Relaxed structures: CoSn2

The amount of Ni in CoSn2 was varied, by putting it in place of one Sn atom in cells of 24 and 6 atoms. In each cell the atoms and the lattice relaxed.

CoSn2 (I4/mcm), relaxed in r2SCAN+SOC (our DFT code):
{"group": "I4/mcm", "cell": {"a": 6.308, "c": 5.43}, "sites": [["Co", "4a", 0, 0, 0.25], ["Sn", "8h", 0.167, 0.333, 0.5]]}

CoSn2 (I4/mcm), relaxed in HSE03 (our DFT code):
{"group": "I4/mcm", "cell": {"a": 6.291, "c": 5.393}, "sites": [["Co", "4a", 0, 0, 0.25], ["Sn", "8h", 0.168, 0.332, 0.5]]}

Ni substituting for Sn in CoSn2 (I4/mcm), 6.25% Ni, relaxed in r2SCAN (our DFT code):
{"group": "Imm2", "cell": {"a": 8.987, "b": 10.782, "c": 8.818}, "sites": [["Co", "8e", 0.2406, 0.3741, 0.249], ["Co", "8e", 0.249, 0.1252, 0.2439], ["Ni", "2a", 0, 0, 0.769], ["Sn", "2a", 0, 0, 0.3165], ["Sn", "2b", 0, 0.5, 0.3352], ["Sn", "2b", 0, 0.5, 0.6753], ["Sn", "4c", 0.1752, 0.5, 0.0006], ["Sn", "4c", 0.1795, 0, 0.9936], ["Sn", "4d", 0, 0.2373, 0.8212], ["Sn", "4d", 0, 0.254, 0.1549], ["Sn", "8e", 0.1626, 0.2431, 0.4978]]}

Ni substituting for Sn in CoSn2 (I4/mcm), 6.25% Ni, relaxed in PBEsol (our DFT code):
{"group": "Imm2", "cell": {"a": 8.937, "b": 10.704, "c": 8.753}, "sites": [["Co", "8e", 0.2409, 0.3744, 0.2486], ["Co", "8e", 0.2488, 0.1248, 0.2446], ["Ni", "2a", 0, 0, 0.7515], ["Sn", "2a", 0, 0, 0.3338], ["Sn", "2b", 0, 0.5, 0.3354], ["Sn", "2b", 0, 0.5, 0.6723], ["Sn", "4c", 0.1724, 0.5, 0.0004], ["Sn", "4c", 0.173, 0, 0.993], ["Sn", "4d", 0, 0.2377, 0.8212], ["Sn", "4d", 0, 0.2509, 0.1561], ["Sn", "8e", 0.1632, 0.2444, 0.4982]]}

Ni substituting for Sn in CoSn2 (I4/mcm), 6.25% Ni, relaxed in r2SCAN+SOC (our DFT code):
{"group": "Imm2", "cell": {"a": 8.982, "b": 10.784, "c": 8.816}, "sites": [["Co", "8e", 0.2406, 0.3742, 0.249], ["Co", "8e", 0.249, 0.1253, 0.244], ["Ni", "2a", 0, 0, 0.7692], ["Sn", "2a", 0, 0, 0.3158], ["Sn", "2b", 0, 0.5, 0.3351], ["Sn", "2b", 0, 0.5, 0.6757], ["Sn", "4c", 0.1754, 0.5, 0.0006], ["Sn", "4c", 0.1798, 0, 0.9936], ["Sn", "4d", 0, 0.2373, 0.8215], ["Sn", "4d", 0, 0.2541, 0.1547], ["Sn", "8e", 0.1626, 0.2431, 0.4979]]}

Ni substituting for Sn in CoSn2 (I4/mcm), 6.25% Ni, relaxed in HSE06 (our DFT code):
{"group": "Imm2", "cell": {"a": 8.946, "b": 10.727, "c": 8.755}, "sites": [["Co", "8e", 0.2397, 0.3736, 0.2486], ["Co", "8e", 0.2485, 0.1249, 0.2445], ["Ni", "2a", 0, 0, 0.7641], ["Sn", "2a", 0, 0, 0.3188], ["Sn", "2b", 0, 0.5, 0.334], ["Sn", "2b", 0, 0.5, 0.6775], ["Sn", "4c", 0.1774, 0.5, 0.0004], ["Sn", "4c", 0.1798, 0, 0.9929], ["Sn", "4d", 0, 0.2375, 0.8207], ["Sn", "4d", 0, 0.254, 0.1565], ["Sn", "8e", 0.1636, 0.2439, 0.4981]]}

Ni substituting for Sn in CoSn2 (I4/mcm), 6.25% Ni, relaxed in HSE03 (our DFT code):
{"group": "Imm2", "cell": {"a": 8.96, "b": 10.742, "c": 8.768}, "sites": [["Co", "8e", 0.2396, 0.3736, 0.2485], ["Co", "8e", 0.2485, 0.1249, 0.2445], ["Ni", "2a", 0, 0, 0.7639], ["Sn", "2a", 0, 0, 0.3201], ["Sn", "2b", 0, 0.5, 0.334], ["Sn", "2b", 0, 0.5, 0.6773], ["Sn", "4c", 0.1771, 0.5, 0.0005], ["Sn", "4c", 0.1793, 0, 0.9929], ["Sn", "4d", 0, 0.2374, 0.8203], ["Sn", "4d", 0, 0.2536, 0.1566], ["Sn", "8e", 0.1638, 0.244, 0.4981]]}

Ni substituting for Sn in CoSn2 (I4/mcm), 25% Ni, relaxed in r2SCAN (our DFT code):
6
Lattice="-3.181 3.181 2.6358 3.181 -3.181 2.6358 3.0707 3.0707 -2.6358" pbc="T T T"
Co 3.007 3.007 -1.318
Sn 1.917 1.025 0
Co 3.007 3.007 1.318
Sn 1.761 -1.42 2.636
Ni -1.506 1.675 2.636
Sn 1.025 1.917 2.636

Ni substituting for Sn in CoSn2 (I4/mcm), 25% Ni, relaxed in PBEsol (our DFT code):
6
Lattice="-3.1576 3.1576 2.6245 3.1576 -3.1576 2.6245 3.0274 3.0274 -2.6245" pbc="T T T"
Co 2.957 2.957 -1.312
Sn 1.917 0.986 0
Co 2.957 2.957 1.312
Sn 1.822 -1.336 2.624
Ni -1.556 1.601 2.624
Sn 0.986 1.917 2.624

Ni substituting for Sn in CoSn2 (I4/mcm), 25% Ni, relaxed in LDA (VASP):
6
Lattice="-3.13 3.13 2.6027 3.13 -3.13 2.6027 3.0082 3.0082 -2.6027" pbc="T T T"
Co 2.938 2.938 -1.301
Sn 1.897 0.987 0
Co 2.938 2.938 1.301
Sn 1.789 -1.341 2.603
Ni -1.526 1.604 2.603
Sn 0.987 1.897 2.603

Ni substituting for Sn in CoSn2 (I4/mcm), 25% Ni, relaxed in r2SCAN+SOC (our DFT code):
6
Lattice="-3.1801 3.1801 2.6376 3.1801 -3.1801 2.6376 3.0678 3.0678 -2.6376" pbc="T T T"
Co 3.005 3.005 -1.319
Sn 1.913 1.027 0
Co 3.005 3.005 1.319
Sn 1.76 -1.42 2.638
Ni -1.506 1.674 2.638
Sn 1.027 1.913 2.638

Ni substituting for Sn in CoSn2 (I4/mcm), 25% Ni, relaxed in HSE06 (our DFT code):
6
Lattice="-3.18 3.18 2.6297 3.18 -3.18 2.6297 3.0181 3.0181 -2.6297" pbc="T T T"
Co 2.962 2.962 -1.315
Sn 1.896 0.994 0
Co 2.962 2.962 1.315
Sn 1.798 -1.382 2.63
Ni -1.558 1.622 2.63
Sn 0.994 1.896 2.63

Ni substituting for Sn in CoSn2 (I4/mcm), 25% Ni, relaxed in HSE03 (our DFT code):
6
Lattice="-3.1826 3.1826 2.6329 3.1826 -3.1826 2.6329 3.0238 3.0238 -2.6329" pbc="T T T"
Co 2.967 2.967 -1.316
Sn 1.9 0.996 0
Co 2.967 2.967 1.316
Sn 1.8 -1.382 2.633
Ni -1.559 1.624 2.633
Sn 0.996 1.9 2.633
